Relaxed structures: Ti3Pd5

In Ti3Pd5, every Pd atom was replaced by Al, Rh or Pt. Each began in the structure of Ti3Pd5, and the atoms and the lattice relaxed within its symmetry.

Ti3Al5 (P4/mmm), relaxed in r2SCAN (our DFT code):
{"group": "P4/mmm", "cell": {"a": 2.864, "c": 15.64}, "sites": [["Al", "1b", 0, 0, 0.5], ["Al", "2g", 0, 0, 0.2506], ["Al", "2h", 0.5, 0.5, 0.1231], ["Ti", "1a", 0, 0, 0], ["Ti", "2h", 0.5, 0.5, 0.3719]]}

Ti3Al5 (P4/mmm), relaxed in PBEsol (our DFT code):
{"group": "P4/mmm", "cell": {"a": 2.834, "c": 15.809}, "sites": [["Al", "1b", 0, 0, 0.5], ["Al", "2g", 0, 0, 0.2528], ["Al", "2h", 0.5, 0.5, 0.1228], ["Ti", "1a", 0, 0, 0], ["Ti", "2h", 0.5, 0.5, 0.3741]]}

Ti3Al5 (P4/mmm), relaxed in BEEF-vdW (VASP):
{"group": "P4/mmm", "cell": {"a": 2.857, "c": 15.861}, "sites": [["Al", "1b", 0, 0, 0.5], ["Al", "2g", 0, 0, 0.2515], ["Al", "2h", 0.5, 0.5, 0.1234], ["Ti", "1a", 0, 0, 0], ["Ti", "2h", 0.5, 0.5, 0.3734]]}

Ti3Al5 (P4/mmm), relaxed in HSE06 (our DFT code):
{"group": "P4/mmm", "cell": {"a": 2.86, "c": 15.766}, "sites": [["Al", "1b", 0, 0, 0.5], ["Al", "2g", 0, 0, 0.2531], ["Al", "2h", 0.5, 0.5, 0.1215], ["Ti", "1a", 0, 0, 0], ["Ti", "2h", 0.5, 0.5, 0.372]]}

Ti3Rh5 (P4/mmm), relaxed in PBEsol (our DFT code):
{"group": "P4/mmm", "cell": {"a": 3.064, "c": 12.236}, "sites": [["Rh", "1b", 0, 0, 0.5], ["Rh", "2g", 0, 0, 0.2685], ["Rh", "2h", 0.5, 0.5, 0.117], ["Ti", "1a", 0, 0, 0], ["Ti", "2h", 0.5, 0.5, 0.3684]]}

Ti3Rh5 (P4/mmm), relaxed in BEEF-vdW (VASP):
{"group": "P4/mmm", "cell": {"a": 3.109, "c": 12.475}, "sites": [["Rh", "1b", 0, 0, 0.5], ["Rh", "2g", 0, 0, 0.2693], ["Rh", "2h", 0.5, 0.5, 0.1164], ["Ti", "1a", 0, 0, 0], ["Ti", "2h", 0.5, 0.5, 0.3692]]}

Ti3Rh5 (P4/mmm), relaxed in HSE06 (our DFT code):
{"group": "P4/mmm", "cell": {"a": 3.054, "c": 12.426}, "sites": [["Rh", "1b", 0, 0, 0.5], ["Rh", "2g", 0, 0, 0.2704], ["Rh", "2h", 0.5, 0.5, 0.1158], ["Ti", "1a", 0, 0, 0], ["Ti", "2h", 0.5, 0.5, 0.3681]]}

Ti3Pt5 (P4/mmm), relaxed in BEEF-vdW (VASP):
{"group": "P4/mmm", "cell": {"a": 3.344, "c": 11.505}, "sites": [["Pt", "1b", 0, 0, 0.5], ["Pt", "2g", 0, 0, 0.2611], ["Pt", "2h", 0.5, 0.5, 0.1195], ["Ti", "1a", 0, 0, 0], ["Ti", "2h", 0.5, 0.5, 0.3622]]}

Ti3Pt5 (P4/mmm), relaxed in HSE06 (our DFT code):
{"group": "P4/mmm", "cell": {"a": 3.3, "c": 11.375}, "sites": [["Pt", "1b", 0, 0, 0.5], ["Pt", "2g", 0, 0, 0.2613], ["Pt", "2h", 0.5, 0.5, 0.1198], ["Ti", "1a", 0, 0, 0], ["Ti", "2h", 0.5, 0.5, 0.3617]]}

Ti3Al5 (P4/mmm), held on the lattice of Ti3Pd5, relaxed in r2SCAN (our DFT code):
{"group": "P4/mmm", "cell": {"a": 3.276, "c": 11.447}, "sites": [["Al", "1b", 0, 0, 0.5], ["Al", "2g", 0, 0, 0.2521], ["Al", "2h", 0.5, 0.5, 0.1304], ["Ti", "1a", 0, 0, 0], ["Ti", "2h", 0.5, 0.5, 0.3798]]}

Ti3Al5 (P4/mmm), held on the lattice of Ti3Pd5, relaxed in PBEsol (our DFT code):
{"group": "P4/mmm", "cell": {"a": 3.26, "c": 11.322}, "sites": [["Al", "1b", 0, 0, 0.5], ["Al", "2g", 0, 0, 0.2539], ["Al", "2h", 0.5, 0.5, 0.1298], ["Ti", "1a", 0, 0, 0], ["Ti", "2h", 0.5, 0.5, 0.3811]]}

Ti3Al5 (P4/mmm), held on the lattice of Ti3Pd5, relaxed in BEEF-vdW (VASP):
{"group": "P4/mmm", "cell": {"a": 3.31, "c": 11.619}, "sites": [["Al", "1b", 0, 0, 0.5], ["Al", "2g", 0, 0, 0.2532], ["Al", "2h", 0.5, 0.5, 0.1305], ["Ti", "1a", 0, 0, 0], ["Ti", "2h", 0.5, 0.5, 0.3801]]}

Ti3Al5 (P4/mmm), held on the lattice of Ti3Pd5, relaxed in HSE06 (our DFT code):
{"group": "P4/mmm", "cell": {"a": 3.263, "c": 11.477}, "sites": [["Al", "1b", 0, 0, 0.5], ["Al", "2g", 0, 0, 0.2518], ["Al", "2h", 0.5, 0.5, 0.1304], ["Ti", "1a", 0, 0, 0], ["Ti", "2h", 0.5, 0.5, 0.379]]}
